Relaxed structures: HfTiCSi

Biaxial strain was applied to HfTiCSi in the (100) plane. Positive strain is tensile. Indices refer to the conventional cell of the ordered crystal (Pm). The atoms and the rest of the lattice relaxed, so that the only stress is the imposed one.

HfTiCSi (Pm), relaxed in PBEsol (VASP):
{"group": "Pm", "cell": {"a": 4.798, "b": 3.209, "c": 7.268, "beta": 98.45}, "sites": [["C", "1a", 0.2299, 0, 0.4035], ["C", "1b", 0.7749, 0.5, 0.6177], ["Hf", "1a", 0.7291, 0, 0.404], ["Hf", "1b", 0.175, 0.5, 0.1899], ["Si", "1a", 0.3392, 0, 0.9113], ["Si", "1b", 0.6546, 0.5, 0.0633], ["Ti", "1a", 0.8255, 0, 0.8089], ["Ti", "1b", 0.2718, 0.5, 0.6015]]}

HfTiCSi (Pm), +1% biaxial strain in the (100) plane, relaxed in r2SCAN (VASP):
{"group": "Pm", "cell": {"a": 4.806, "b": 3.275, "c": 7.353, "beta": 98.56}, "sites": [["C", "1a", 0.2295, 0, 0.4013], ["C", "1b", 0.7751, 0.5, 0.6171], ["Hf", "1a", 0.7301, 0, 0.4063], ["Hf", "1b", 0.174, 0.5, 0.1899], ["Si", "1a", 0.343, 0, 0.9146], ["Si", "1b", 0.6514, 0.5, 0.062], ["Ti", "1a", 0.8263, 0, 0.8091], ["Ti", "1b", 0.2707, 0.5, 0.5997]]}

HfTiCSi (Pm), +1% biaxial strain in the (100) plane, relaxed in PBEsol (VASP):
{"group": "Pm", "cell": {"a": 4.772, "b": 3.241, "c": 7.341, "beta": 98.51}, "sites": [["C", "1a", 0.2299, 0, 0.4031], ["C", "1b", 0.7749, 0.5, 0.6174], ["Hf", "1a", 0.7299, 0, 0.4059], ["Hf", "1b", 0.1764, 0.5, 0.192], ["Si", "1a", 0.3393, 0, 0.9131], ["Si", "1b", 0.654, 0.5, 0.0613], ["Ti", "1a", 0.8237, 0, 0.807], ["Ti", "1b", 0.2719, 0.5, 0.6002]]}

HfTiCSi (Pm), +2% biaxial strain in the (100) plane, relaxed in r2SCAN (VASP):
{"group": "Pm", "cell": {"a": 4.782, "b": 3.308, "c": 7.426, "beta": 98.59}, "sites": [["C", "1a", 0.2292, 0, 0.4007], ["C", "1b", 0.7754, 0.5, 0.617], ["Hf", "1a", 0.7307, 0, 0.4085], ["Hf", "1b", 0.1753, 0.5, 0.192], ["Si", "1a", 0.3429, 0, 0.9161], ["Si", "1b", 0.6508, 0.5, 0.0603], ["Ti", "1a", 0.8247, 0, 0.8073], ["Ti", "1b", 0.271, 0.5, 0.5981]]}

HfTiCSi (Pm), +2% biaxial strain in the (100) plane, relaxed in PBEsol (VASP):
{"group": "Pm", "cell": {"a": 4.748, "b": 3.273, "c": 7.413, "beta": 98.54}, "sites": [["C", "1a", 0.2298, 0, 0.4027], ["C", "1b", 0.7752, 0.5, 0.6172], ["Hf", "1a", 0.7307, 0, 0.408], ["Hf", "1b", 0.1778, 0.5, 0.1941], ["Si", "1a", 0.3393, 0, 0.9148], ["Si", "1b", 0.6534, 0.5, 0.0591], ["Ti", "1a", 0.8219, 0, 0.8052], ["Ti", "1b", 0.2719, 0.5, 0.5988]]}

HfTiCSi (Pm), +3% biaxial strain in the (100) plane, relaxed in r2SCAN (VASP):
{"group": "Pm", "cell": {"a": 4.757, "b": 3.34, "c": 7.499, "beta": 98.6}, "sites": [["C", "1a", 0.229, 0, 0.4], ["C", "1b", 0.7759, 0.5, 0.6169], ["Hf", "1a", 0.7314, 0, 0.4109], ["Hf", "1b", 0.1766, 0.5, 0.1941], ["Si", "1a", 0.3427, 0, 0.9177], ["Si", "1b", 0.6503, 0.5, 0.0584], ["Ti", "1a", 0.823, 0, 0.8055], ["Ti", "1b", 0.271, 0.5, 0.5966]]}

HfTiCSi (Pm), +3% biaxial strain in the (100) plane, relaxed in PBEsol (VASP):
{"group": "Pm", "cell": {"a": 4.723, "b": 3.306, "c": 7.486, "beta": 98.54}, "sites": [["C", "1a", 0.2297, 0, 0.4022], ["C", "1b", 0.7755, 0.5, 0.6171], ["Hf", "1a", 0.7314, 0, 0.4103], ["Hf", "1b", 0.179, 0.5, 0.1962], ["Si", "1a", 0.3391, 0, 0.9164], ["Si", "1b", 0.6529, 0.5, 0.0568], ["Ti", "1a", 0.8203, 0, 0.8034], ["Ti", "1b", 0.2721, 0.5, 0.5975]]}

HfTiCSi (Pm), +3% biaxial strain in the (100) plane, other dimensions held, relaxed in r2SCAN (VASP):
{"group": "Pm", "cell": {"a": 4.834, "b": 3.34, "c": 7.499, "beta": 98.78}, "sites": [["C", "1a", 0.2287, 0, 0.3998], ["C", "1b", 0.7759, 0.5, 0.6169], ["Hf", "1a", 0.7312, 0, 0.4106], ["Hf", "1b", 0.1756, 0.5, 0.1927], ["Si", "1a", 0.344, 0, 0.9167], ["Si", "1b", 0.65, 0.5, 0.0608], ["Ti", "1a", 0.8242, 0, 0.8067], ["Ti", "1b", 0.2705, 0.5, 0.5958]]}

HfTiCSi (Pm), +3% biaxial strain in the (100) plane, other dimensions held, relaxed in PBEsol (VASP):
{"group": "Pm", "cell": {"a": 4.801, "b": 3.306, "c": 7.486, "beta": 98.7}, "sites": [["C", "1a", 0.2293, 0, 0.4018], ["C", "1b", 0.7755, 0.5, 0.6172], ["Hf", "1a", 0.7311, 0, 0.4101], ["Hf", "1b", 0.178, 0.5, 0.1947], ["Si", "1a", 0.3404, 0, 0.9153], ["Si", "1b", 0.6525, 0.5, 0.0596], ["Ti", "1a", 0.8216, 0, 0.8047], ["Ti", "1b", 0.2715, 0.5, 0.5966]]}
